Relaxed structures: Li3PS4

In Li3PS4, every Li atom was replaced by Na, K or Ag. Each began in the structure of Li3PS4, and the atoms and the lattice relaxed within its symmetry.

Na3PS4 (I-42m), relaxed in PBE (GPAW):
{"group": "I-42m", "cell": {"a": 6.19, "c": 11.007}, "sites": [["Na", "2b", 0, 0, 0.5], ["Na", "4d", 0, 0.5, 0.25], ["P", "2a", 0, 0, 0], ["S", "8i", 0.194, 0.194, 0.1072]]}
